Relaxed structures: Cs2PbBr3I

In Cs2PbBr3I, a fraction x of the Br atoms was replaced by Cl. Every composition used one cell of 7 atoms with 3 of these sites, and the atoms and the lattice relaxed.

Cs2PbBr3I (I4mm), relaxed in PBEsol:
{"group": "I4mm", "cell": {"a": 5.844, "c": 18.428}, "sites": [["Br", "2a", 0, 0, 0.5322], ["Br", "4b", 0, 0.5, 0.3683], ["Cs", "2a", 0, 0, 0.726], ["Cs", "2a", 0, 0, 0.9985], ["I", "2a", 0, 0, 0.1989], ["Pb", "2a", 0, 0, 0.3729]]}

Cs2PbBr2ClI (I4mm), unstable to distortion according to a learned potential, relaxed in PBEsol:
{"group": "I4mm", "cell": {"a": 5.854, "c": 18.078}, "sites": [["Br", "4b", 0, 0.5, 0.3698], ["Cl", "2a", 0, 0, 0.5311], ["Cs", "2a", 0, 0, 0.7204], ["Cs", "2a", 0, 0, 0.997], ["I", "2a", 0, 0, 0.199], ["Pb", "2a", 0, 0, 0.3779]]}

Cs2PbBrCl2I (Imm2), unstable to distortion according to a learned potential, relaxed in PBEsol:
{"group": "Imm2", "cell": {"a": 5.619, "b": 5.843, "c": 18.143}, "sites": [["Br", "2b", 0, 0.5, 0.6343], ["Cl", "2a", 0, 0, 0.4698], ["Cl", "2b", 0, 0.5, 0.1232], ["Cs", "2a", 0, 0, 0.0035], ["Cs", "2a", 0, 0, 0.2802], ["I", "2a", 0, 0, 0.8014], ["Pb", "2a", 0, 0, 0.6226]]}

Cs2PbCl3I (I4mm), relaxed in PBEsol:
{"group": "I4mm", "cell": {"a": 5.617, "c": 18.079}, "sites": [["Cl", "2a", 0, 0, 0.5303], ["Cl", "4b", 0, 0.5, 0.3709], ["Cs", "2a", 0, 0, 0.7234], ["Cs", "2a", 0, 0, 0.9951], ["I", "2a", 0, 0, 0.1978], ["Pb", "2a", 0, 0, 0.3766]]}
